Relaxed structures: Ga4Al2N3P3

Biaxial strain was applied to Ga4Al2N3P3 in the (100) plane. Positive strain is tensile. Indices refer to the conventional cell of the ordered crystal (Cm). The atoms and the rest of the lattice relaxed, so that the only stress is the imposed one.

Ga4Al2N3P3 (Cm), -1.5% biaxial strain in the (100) plane, relaxed in PBEsol (VASP):
{"group": "Cm", "cell": {"a": 13.109, "b": 3.454, "c": 8.197, "beta": 105.28}, "sites": [["Al", "2a", 0.2008, 0, 0.4293], ["Al", "2a", 0.2826, 0, 0.112], ["Ga", "2a", 0.0655, 0.5, 0.1326], ["Ga", "2a", 0.1082, 0.5, 0.6792], ["Ga", "2a", 0.3843, 0.5, 0.7865], ["Ga", "2a", 0.4569, 0.5, 0.3702], ["N", "2a", 0.0943, 0, 0.5441], ["N", "2a", 0.1518, 0, 0.1949], ["N", "2a", 0.4384, 0, 0.2372], ["P", "2a", 0.2548, 0.5, 0.9184], ["P", "2a", 0.3177, 0.5, 0.4989], ["P", "2a", 0.4949, 0, 0.8468]]}

Ga4Al2N3P3 (Cm), -3% biaxial strain in the (100) plane, relaxed in PBEsol (VASP):
{"group": "Cm", "cell": {"a": 13.259, "b": 3.402, "c": 8.073, "beta": 104.95}, "sites": [["Al", "2a", 0.2003, 0, 0.4299], ["Al", "2a", 0.2836, 0, 0.1162], ["Ga", "2a", 0.0658, 0.5, 0.132], ["Ga", "2a", 0.1084, 0.5, 0.6815], ["Ga", "2a", 0.3831, 0.5, 0.786], ["Ga", "2a", 0.4582, 0.5, 0.3707], ["N", "2a", 0.0943, 0, 0.5441], ["N", "2a", 0.1512, 0, 0.1936], ["N", "2a", 0.439, 0, 0.2365], ["P", "2a", 0.2545, 0.5, 0.9181], ["P", "2a", 0.3177, 0.5, 0.4955], ["P", "2a", 0.4938, 0, 0.8457]]}

Ga4Al2N3P3 (Cm), -4.5% biaxial strain in the (100) plane, relaxed in PBEsol (VASP):
{"group": "Cm", "cell": {"a": 13.429, "b": 3.349, "c": 7.948, "beta": 104.71}, "sites": [["Al", "2a", 0.1996, 0, 0.43], ["Al", "2a", 0.2849, 0, 0.1227], ["Ga", "2a", 0.0656, 0.5, 0.1308], ["Ga", "2a", 0.1091, 0.5, 0.6853], ["Ga", "2a", 0.3812, 0.5, 0.7841], ["Ga", "2a", 0.4602, 0.5, 0.372], ["N", "2a", 0.0949, 0, 0.545], ["N", "2a", 0.1501, 0, 0.1916], ["N", "2a", 0.4401, 0, 0.2365], ["P", "2a", 0.2548, 0.5, 0.9191], ["P", "2a", 0.3173, 0.5, 0.4896], ["P", "2a", 0.4922, 0, 0.8434]]}

Ga4Al2N3P3 (Cm), -4.5% biaxial strain in the (100) plane, other dimensions held, relaxed in PBEsol (VASP):
{"group": "Cm", "cell": {"a": 12.93, "b": 3.349, "c": 7.948, "beta": 105.01}, "sites": [["Al", "2a", 0.2013, 0, 0.4303], ["Al", "2a", 0.2843, 0, 0.1185], ["Ga", "2a", 0.0663, 0.5, 0.131], ["Ga", "2a", 0.108, 0.5, 0.6799], ["Ga", "2a", 0.3813, 0.5, 0.7876], ["Ga", "2a", 0.4588, 0.5, 0.369], ["N", "2a", 0.0946, 0, 0.545], ["N", "2a", 0.1508, 0, 0.1932], ["N", "2a", 0.4395, 0, 0.2348], ["P", "2a", 0.2521, 0.5, 0.9199], ["P", "2a", 0.3194, 0.5, 0.4959], ["P", "2a", 0.4934, 0, 0.8451]]}
